Relaxed structures: Sc6PdSi2

One point defect at a time was put into Sc6PdSi2: Si vacancy; Sc vacancy (11-fold site); Pd-on-Sc antisite (4-fold site). The perfect cell has 27 atoms. Its lattice was held, and the atoms relaxed.

Sc6PdSi2 (P31m), relaxed in r2SCAN:
{"group": "P31m", "cell": {"a": 7.342, "c": 3.949}, "sites": [["Pd", "1a", 0, 0, 0.9999], ["Sc", "3c", 0, 0.4046, 0], ["Sc", "3c", 0, 0.7385, 0.5], ["Si", "2b", "1/3", "2/3", 0.5]]}

Sc6PdSi2 (P31m), relaxed in PBEsol:
{"group": "P31m", "cell": {"a": 7.279, "c": 3.888}, "sites": [["Pd", "1a", 0, 0, 0.9999], ["Sc", "3c", 0, 0.4065, 0], ["Sc", "3c", 0, 0.739, 0.5001], ["Si", "2b", "1/3", "2/3", 0.5]]}

A neutral Si vacancy in Sc6PdSi2 (P31m), 27-atom cell, relaxed in r2SCAN:
{"group": "R3", "cell": {"a": 12.717, "c": 11.847}, "sites": [["Pd", "9b", 0.0094, 0.6884, 0.6689], ["Sc", "9b", 0.076, 0.861, 0.847], ["Sc", "9b", 0.0807, 0.8347, 0.1673], ["Sc", "9b", 0.0818, 0.5788, 0.1549], ["Sc", "9b", 0.181, 0.4416, 0.6838], ["Sc", "9b", 0.1882, 0.4549, 0.0005], ["Sc", "9b", 0.1929, 0.4672, 0.3207], ["Si", "3a", 0, 0, 0.1404], ["Si", "3a", 0, 0, 0.4864], ["Si", "9b", 0.0006, 0.3289, 0.8369]]}

A neutral Si vacancy in Sc6PdSi2 (P31m), 27-atom cell, relaxed in PBEsol:
{"group": "R3", "cell": {"a": 12.607, "c": 11.664}, "sites": [["Pd", "9b", 0.0126, 0.6973, 0.0018], ["Sc", "9b", 0.075, 0.8565, 0.185], ["Sc", "9b", 0.0817, 0.8316, 0.5012], ["Sc", "9b", 0.0829, 0.5779, 0.4824], ["Sc", "9b", 0.1808, 0.4431, 0.0195], ["Sc", "9b", 0.1905, 0.4592, 0.3293], ["Sc", "9b", 0.1914, 0.0526, 0.9876], ["Si", "3a", 0, 0, 0.4851], ["Si", "3a", 0, 0, 0.8138], ["Si", "9b", 0.0056, 0.3384, 0.838]]}

A neutral Sc vacancy (11-fold site) in Sc6PdSi2 (P31m), 27-atom cell, relaxed in r2SCAN:
26
Lattice="3.6712 -6.3586 3.9491 3.6712 6.3586 3.9491 -7.3423 0 3.9491" pbc="T T T"
Sc -0.935 1.619 2.021
Pd 3.45 -5.976 3.781
Pd 0.097 -0.169 3.875
Sc -2.773 -0.014 3.929
Sc 1.399 2.395 3.929
Sc 1.513 -2.621 4.013
Sc -5.445 -0.157 5.635
Sc 2.859 4.637 5.635
Si -3.759 2.002 5.778
Si 0.146 4.257 5.778
Si 0.012 -4.258 5.999
Si -3.517 -2.063 5.991
Si 3.682 -2.14 5.999
Si 3.545 2.015 5.991
Sc -0.859 -1.582 6.078
Sc 1.8 -0.047 6.078
Sc -1.064 1.842 6.118
Sc -2.202 -3.725 7.896
Sc 1.522 -2.637 7.898
Sc -3.162 -0.082 7.943
Sc 4.327 0.044 7.896
Sc 1.652 2.698 7.943
Pd -0.035 0.061 8.051
Sc -1.101 1.907 9.609
Sc -0.881 -1.695 10.01
Sc 1.909 -0.084 10.01

A neutral Sc vacancy (11-fold site) in Sc6PdSi2 (P31m), 27-atom cell, relaxed in PBEsol:
26
Lattice="3.6394 -6.3036 3.888 3.6394 6.3036 3.888 -7.2788 0 3.888" pbc="T T T"
Sc -0.928 1.607 2.015
Pd 3.4 -5.889 3.688
Pd 0.096 -0.167 3.828
Sc 1.513 -2.621 3.937
Sc -2.757 -0.054 3.871
Sc 1.425 2.36 3.871
Sc -5.413 -0.164 5.55
Sc 2.848 4.606 5.55
Si -3.722 1.969 5.664
Si 0.156 4.207 5.664
Si 0.011 -4.224 5.927
Si 3.653 -2.121 5.927
Si -3.484 -2.028 5.908
Si 3.498 2.004 5.908
Sc -0.845 -1.575 5.993
Sc 1.786 -0.055 5.993
Sc -1.028 1.781 5.986
Sc -2.205 -3.678 7.775
Sc 1.508 -2.613 7.801
Sc -3.139 -0.064 7.829
Sc 4.288 0.071 7.775
Sc 1.625 2.686 7.829
Pd -0.027 0.047 7.952
Sc -1.131 1.959 9.377
Sc -0.867 -1.691 9.867
Sc 1.898 -0.095 9.867

A neutral Pd-on-Sc antisite (4-fold site) in Sc6PdSi2 (P31m), 27-atom cell, relaxed in r2SCAN:
27
Lattice="3.6712 -6.3586 3.9491 3.6712 6.3586 3.9491 -7.3423 0 3.9491" pbc="T T T"
Pd -0.029 0.05 0.172
Sc -0.975 1.689 2.154
Sc 1.627 -2.817 3.793
Pd 0.055 -0.096 3.896
Sc -3.054 -0.024 3.925
Sc 1.547 2.633 3.925
Sc -0.948 -1.671 5.836
Sc 1.921 -0.014 5.836
Sc -0.953 1.65 5.759
Si -0.029 -4.264 5.94
Si -3.636 -2.17 5.901
Si 3.707 -2.107 5.94
Sc -5.398 -0.037 5.948
Si 3.697 2.064 5.901
Si -3.665 2.178 5.935
Si -0.054 4.263 5.935
Sc 2.731 4.657 5.948
Pd 0.029 -0.05 7.764
Sc -2.238 -3.71 7.915
Sc 1.439 -2.492 7.946
Sc -2.851 0.087 7.924
Sc 4.332 0.083 7.915
Sc 1.35 2.512 7.924
Sc -2.11 3.655 7.984
Pd -0.976 1.691 9.822
Sc -0.934 -1.475 9.947
Sc 1.744 0.072 9.947

A neutral Pd-on-Sc antisite (4-fold site) in Sc6PdSi2 (P31m), 27-atom cell, relaxed in PBEsol:
27
Lattice="3.6394 -6.3036 3.888 3.6394 6.3036 3.888 -7.2788 0 3.888" pbc="T T T"
Pd -0.02 0.035 0.143
Sc -0.964 1.67 2.096
Sc 1.591 -2.756 3.768
Pd 0.046 -0.08 3.845
Sc -3.016 -0.035 3.861
Sc 1.538 2.594 3.861
Sc -0.946 1.638 5.689
Si -3.614 -2.159 5.817
Sc -0.945 -1.655 5.772
Sc -5.35 -0.039 5.843
Sc 1.906 -0.009 5.772
Si 3.677 2.051 5.817
Si -3.637 2.155 5.825
Si -0.048 4.227 5.825
Sc 2.709 4.614 5.843
Si -0.026 -4.224 5.853
Si 3.671 -2.089 5.853
Pd 0.015 -0.025 7.666
Sc -2.228 -3.694 7.781
Sc 1.433 -2.483 7.805
Sc -2.853 0.079 7.808
Sc 4.313 0.083 7.781
Sc 1.358 2.51 7.808
Sc -2.094 3.627 7.855
Pd -0.977 1.692 9.698
Sc -0.93 -1.486 9.776
Sc 1.752 0.063 9.776
